Trigonal InB3P3Sb from first principles

InB3P3Sb was built from InGa3P3Sb (P3m1; itself made from GaP by substitution) by replacing Ga by B.

How was it computed?
Structure relaxed by r2SCAN in our DFT code. Relaxed separately: the hybrid HSE06 (our DFT code) and PBEsol (our DFT code).

Computing times, on virtual CPUs of a shared AMD EPYC server
Method | k-points | One run
r2SCAN (our DFT code) | 11×11×3 | 50 s on 1 CPU
PBEsol (our DFT code) | 11×11×3 | 24 s on 1 CPU
r2SCAN+rVV10 (our DFT code) | 11×11×3 | 27 s on 1 CPU
HSE06 (our DFT code) | 10×10×3 | 68 s on 4 CPUs
One run is the wall time to compute the 8-atom cell from scratch, at fixed geometry with those k-points, plus any analysis of its bands, orbitals and charges, which differs between methods.

The formation energy's elemental references include orthorhombic P. The hardness isn't simulated, but is estimated as 0.151 times the shear modulus, by Teter's empirical rule. In tests on known covalent crystals, that was typically within 20% of the measured hardness, and at times 50% off. It leaves out the hardening of real samples by alloying, dopants and other defects. HSE06 tends to make a metal's bands too wide and its moments too large, so a GGA is often nearer to measurement.

Where are the atoms?
Trigonal, P3m1 (No. 156), with a = 3.529 Å, c = 12.087 Å
P 1b (1/3, 2/3, 0.4708), 1a (0, 0, 0.1543), 1a (0, 0, 0.6854)
B 1a (0, 0, 0.9946), 1b (1/3, 2/3, 0.7347), 1a (0, 0, 0.5202)
In 1b (1/3, 2/3, 0.2629)
Sb 1b (1/3, 2/3, 0.9248)

What does the calculation predict?
Property | r2SCAN | HSE06 | PBEsol
Formation energy (eV/atom) | 0.111 | 0.128 | 0.151
Volume per atom (Å³) | 16.29 | 16.11 | 15.94
Bulk modulus (GPa) | n/a | 109 | 109
Vickers hardness estimate (GPa) | n/a | 10.4 | 9.3

It has no band gap in r2SCAN. It has none in HSE06 either. The machine-learned potential SevenNet-0 disagrees on the Vickers hardness estimate, giving 4.5 GPa. mBEEF in the program VASP has no result, as its relaxation didn't settle in 14 steps.

What is known of its stability?
At 0 K, r2SCAN finds no imaginary vibration at the zone centre, though the machine-learned potential SevenNet-0 finds it unstable, with imaginary vibration in a supercell of 32 atoms (down to 39i cm⁻¹). In r2SCAN it is unstable against its elements.